Crystal record: AuCu2SiS4 (I-42m)

The starting structure is a calculated one from the Alexandria database (agm004786040).

Our DFT code relaxed the cell in r2SCAN, with our DFT code's soft PAW datasets, plane waves to 500 eV, Gaussian smearing of 0.1 eV. That geometry also served for the hybrid HSE06 (our DFT code). A copy was also relaxed with PBEsol (our DFT code) and the machine-learned potential MACE-MPA-0.

Computing times, on virtual CPUs of a shared AMD EPYC server
Method | k-points | One run
r2SCAN (our DFT code) | 9×9×9 | 1.7 min on 1 CPU
r2SCAN (VASP) | 9×9×9 | not given
PBEsol (our DFT code) | 9×9×9 | 62 s on 1 CPU
r2SCAN-L (VASP) | 9×9×9 | not given
r2SCAN+SOC (our DFT code) | 9×9×9 | 2 min on 2 CPUs
HSE06 (our DFT code) | 9×9×9 | 1.7 min on 12 CPUs
MACE-MPA-0 | n/a | under 1 s on 1 CPU
One run is the wall time to compute the 8-atom cell from scratch, at fixed geometry with those k-points, plus any analysis of its bands, orbitals and charges, which differs between methods.

The formation energy's elemental references include the S8 molecule. HSE06 tends to make a metal's bands too wide and its moments too large, so a GGA is often nearer to measurement. The density of states is a broadened average over interpolated bands, and can be 20% or more from the value at the Fermi level itself.

{"space_group": "I-42m (No. 121)", "abc_angstrom": [5.422, 5.422, 10.089], "angles": [90, 90, 90], "sites": [["Si", "2b", 0, 0, 0.5], ["S", "8i", 0.2765, 0.2765, 0.1274], ["Cu", "4d", 0, 0.5, 0.25], ["Au", "2a", 0, 0, 0]]}

Property | r2SCAN | HSE06 | PBEsol | MACE-MPA-0
Formation energy (eV/atom) | −0.430 | n/a | −0.370 | −0.335
Volume per atom (Å³) | 18.53 | n/a | 18.09 | 19.00
Bulk modulus (GPa) | n/a | n/a | 93 | 75
Density of states at E_F (states/eV per atom) | 0.66 | 0.49 | 0.65 | n/a
Shear modulus (GPa) | n/a | n/a | 28 | 21
Debye temperature from elasticity (K) | n/a | n/a | 286 | 250
Highest phonon at Γ (cm⁻¹) | n/a | n/a | 498 | 430

It has no band gap in r2SCAN, and the states at the Fermi level are mainly S p and Cu d. It has none in HSE06 either.

At 0 K, PBEsol finds no imaginary vibration at the zone centre.